Mn3Zn2Al (P4/mmm)

The starting structure is that of MnZn (Pm-3m), with 1/3 of the Zn replaced by Al in one ordered arrangement.

We optimised the atoms and lattice with plane-wave PBE in Quantum ESPRESSO, keeping the symmetry. For comparison we relaxed it with the machine-learned potential MACE-MPA-0.

Computing times, on virtual CPUs of a shared server
Method | k-points | One run
PBE (Quantum ESPRESSO) | 13×13×3 | 1.8 min on 8 CPUs
MACE-MPA-0 | n/a | under 1 s on 1 CPU
One run is the wall time to compute the 6-atom cell from scratch, at fixed geometry with those k-points, plus any analysis of its bands, orbitals and charges, which differs between methods.

The density of states is a broadened average over interpolated bands, and can be 20% or more from the value at the Fermi level itself. The formation energy's elemental references include antiferromagnetic fcc Mn. Bulk Mn3Zn2Al was computed with parallel spins. At its relaxed geometry under PBE, one antiparallel start ends about 185 meV per magnetic atom higher, and no other order was tried.

Tetragonal, P4/mmm (No. 123), with a = 2.748 Å, c = 10.670 Å
Al 1d (1/2, 1/2, 1/2)
Mn 2g (0, 0, 0.3354), 1a (0, 0, 0)
Zn 2h (1/2, 1/2, 0.1676)

Property | PBE | MACE-MPA-0
Formation energy (eV/atom) | −0.058 | −0.089
Spin moment per atom (μB) | 1.40 | n/a
Volume per atom (Å³) | 13.43 | 13.46
Bulk modulus (GPa) | n/a | 120
Density of states at E_F (states/eV per atom) | 0.72 | n/a
Shear modulus (GPa) | n/a | 66
Highest phonon at Γ (cm⁻¹) | 306 | 299

It has no band gap in PBE, and the states at the Fermi level are mainly Mn d.

At 0 K, PBE finds no imaginary vibration at the zone centre.